Crystal record: Pb2Sb2O4ICl (Amm2)

Pb2Sb2O4ICl was derived from PbSbO2I (Cmcm) by replacing 50% of the I by Cl in an ordered pattern.

Our DFT code relaxed the cell in HSE06, with our DFT code's soft PAW datasets, plane waves to 420 eV, Gaussian smearing of 0.02 eV, and energies, forces and stresses corrected to twice the k-points along each axis by r2SCAN's change. A copy was also relaxed with r2SCAN (our DFT code) and the machine-learned potential MACE-MPA-0.

Computing times, on virtual CPUs of a shared AMD EPYC server
Method | k-points | One run
HSE06 (our DFT code) | 4×4×4 | 2.2 min on 2 CPUs
r2SCAN (our DFT code) | 5×5×5 | 79 s on 1 CPU
MS0 (VASP) | 5×5×5 | not given
r2SCAN+rVV10 (our DFT code) | 5×5×5 | 54 s on 1 CPU
PBE0 (our DFT code) | 3×3×3 | 2.1 min on 1 CPU
MACE-MPA-0 | n/a | under 1 s on 1 CPU
One run is the wall time to compute the 10-atom cell from scratch, at fixed geometry with those k-points, plus any analysis of its bands, orbitals and charges, which differs between methods. Semilocal runs correct the energies, forces and stresses of HSE06 (our DFT code) and PBE0 (our DFT code) for a coarse k-mesh, and a single run's time leaves them out.

Spin-orbit coupling is left out of the properties listed below, though the crystal holds I, Pb and Sb. The formation energy's elemental references include the I2 molecule.

The crystal is orthorhombic (Amm2). Its primitive cell in extended XYZ format, in Å:
10
Lattice="2.8697 -6.7206 0 2.8697 6.7206 0 0 0 5.48" pbc="T T T"
O 1.6 -0.015 0.003
O 4.139 -0.015 0.003
O 4.139 -0.015 2.737
O 1.6 -0.015 2.737
Sb 2.87 -0.996 1.37
Sb 2.87 0.932 4.11
Cl 2.87 3.732 1.37
I 2.87 -3.42 4.11
Pb 2.87 -5.39 1.37
Pb 2.87 5.201 4.11

At 0 K, PBEsol in our DFT code finds no imaginary vibration at the zone centre. Its HSE06 energy of mixing from PbSbO2I and PbSbO2Cl in the Cmcm structure is +14 meV/atom.

Property | HSE06 | r2SCAN | MACE-MPA-0
Band gap (eV) | 2.81 | 2.30 | n/a
Formation energy (eV/atom) | −1.187 | −1.348 | −1.357
Volume per atom (Å³) | 21.14 | 20.94 | 21.53
Bulk modulus (GPa) | 34 | 41 | 39
Harmonic-mean electron mass (m_e) | n/a | 0.412 | n/a
Harmonic-mean hole mass (m_e) | n/a | 2.24 | n/a

In HSE06 the gap is indirect. Local-orbital LDA in the program CP2K disagrees on the harmonic-mean hole mass, giving 1.01 m_e.